Relaxed structures: MoFe4

Films of MoFe4 were cut with (100), (110) or (101) faces. Each has the bulk's composition, and bare surfaces. Indices refer to the conventional cell of the ordered crystal (I4/m). On the cubic axes of the simpler crystal in which Fe and Mo aren't told apart, (100) is of the type {210}, (110) is of the type {310} and (101) is of the type {521}. The in-plane lattice was held at the bulk's, and all atoms relaxed.

MoFe4 (I4/m), spin-polarized, relaxed in r2SCAN (doubtful):
{"group": "I4/m", "cell": {"a": 6.494, "c": 2.93}, "sites": [["Fe", "8h", 0.1028, 0.3067, 0.5], ["Mo", "2a", 0, 0, 0]]}

The (100) surface of MoFe4 (I4/m), 9.6 Å film, spin-polarized, relaxed in r2SCAN (doubtful):
15
Lattice="6.4929 0 0 0 2.9315 0 0 0 21.8374" pbc="T T F"
Fe 5.755 1.466 6.554
Fe 1.214 0 7.013
Mo 3.238 1.466 7.644
Fe 5.225 0 8.374
Fe 0.666 1.466 8.933
Fe 2.587 0 9.616
Fe 4.485 1.466 10.27
Mo 0 0 10.919
Fe 2.008 1.466 11.567
Fe 3.906 0 12.222
Fe 5.827 1.466 12.905
Fe 1.268 0 13.463
Mo 3.255 1.466 14.194
Fe 5.279 0 14.824
Fe 0.738 1.466 15.283

The (100) surface of MoFe4 (I4/m), 9.6 Å film, spin-polarized, relaxed in PBEsol:
15
Lattice="6.378 0 0 0 2.9013 0 0 0 21.8374" pbc="T T F"
Fe 5.658 1.451 6.65
Fe 1.182 0 7.115
Mo 3.185 1.451 7.711
Fe 5.13 0 8.417
Fe 0.67 1.451 8.972
Fe 2.547 0 9.657
Fe 4.408 1.451 10.279
Mo 0 0 10.919
Fe 1.97 1.451 11.558
Fe 3.831 0 12.181
Fe 5.708 1.451 12.865
Fe 1.248 0 13.421
Mo 3.193 1.451 14.127
Fe 5.196 0 14.722
Fe 0.72 1.451 15.187

The (110) surface of MoFe4 (I4/m), 13.5 Å film, spin-polarized, relaxed in r2SCAN (doubtful):
15
Lattice="2.9315 0 0 -1.4658 4.5912 0 0 0 25.7197" pbc="T T F"
Fe 0 0.928 6.431
Fe 1.466 2.703 7.298
Mo 0 4.587 8.251
Fe 0 1.878 9.209
Fe 1.466 3.643 10.152
Fe 1.466 0.926 10.972
Fe 0 2.71 11.93
Mo 0 0 12.86
Fe 1.466 1.881 13.79
Fe 0 3.665 14.748
Fe 0 0.948 15.568
Fe 1.466 2.713 16.511
Mo 1.466 0.004 17.469
Fe 0 1.888 18.422
Fe 1.466 3.663 19.289

The (101) surface of MoFe4 (I4/m), 7.9 Å film, spin-polarized, relaxed in r2SCAN (doubtful):
15
Lattice="4.8195 0.0031 0 -0.4488 4.7985 0 0 0 20.3787" pbc="T T F"
Fe 3.017 3.406 6.599
Fe 4.315 1.296 7.073
Mo 0.446 4.008 7.527
Fe 1.8 1.84 8.001
Fe 2.679 4.619 8.606
Fe 3.943 2.5 9.12
Fe 0.476 0.467 9.655
Mo 1.358 3.154 10.189
Fe 2.688 1.042 10.724
Fe 3.592 3.811 11.259
Fe 0.037 1.69 11.773
Fe 0.915 4.468 12.377
Mo 2.27 2.3 12.852
Fe 3.669 0.217 13.306
Fe 4.518 2.905 13.78

The (101) surface of MoFe4 (I4/m), 7.9 Å film, spin-polarized, relaxed in PBEsol:
15
Lattice="4.7375 0 0 -0.4442 4.7166 0 0 0 20.3787" pbc="T T F"
Fe 2.951 3.334 6.678
Fe 4.24 1.283 7.148
Mo 0.443 3.933 7.56
Fe 1.75 1.816 8.048
Fe 2.63 4.549 8.634
Fe 3.868 2.456 9.144
Fe 0.466 0.462 9.656
Mo 1.333 3.099 10.189
Fe 2.644 1.02 10.722
Fe 3.534 3.743 11.235
Fe 0.035 1.649 11.745
Fe 0.915 4.383 12.331
Mo 2.222 2.265 12.818
Fe 3.607 0.199 13.231
Fe 4.452 2.865 13.701
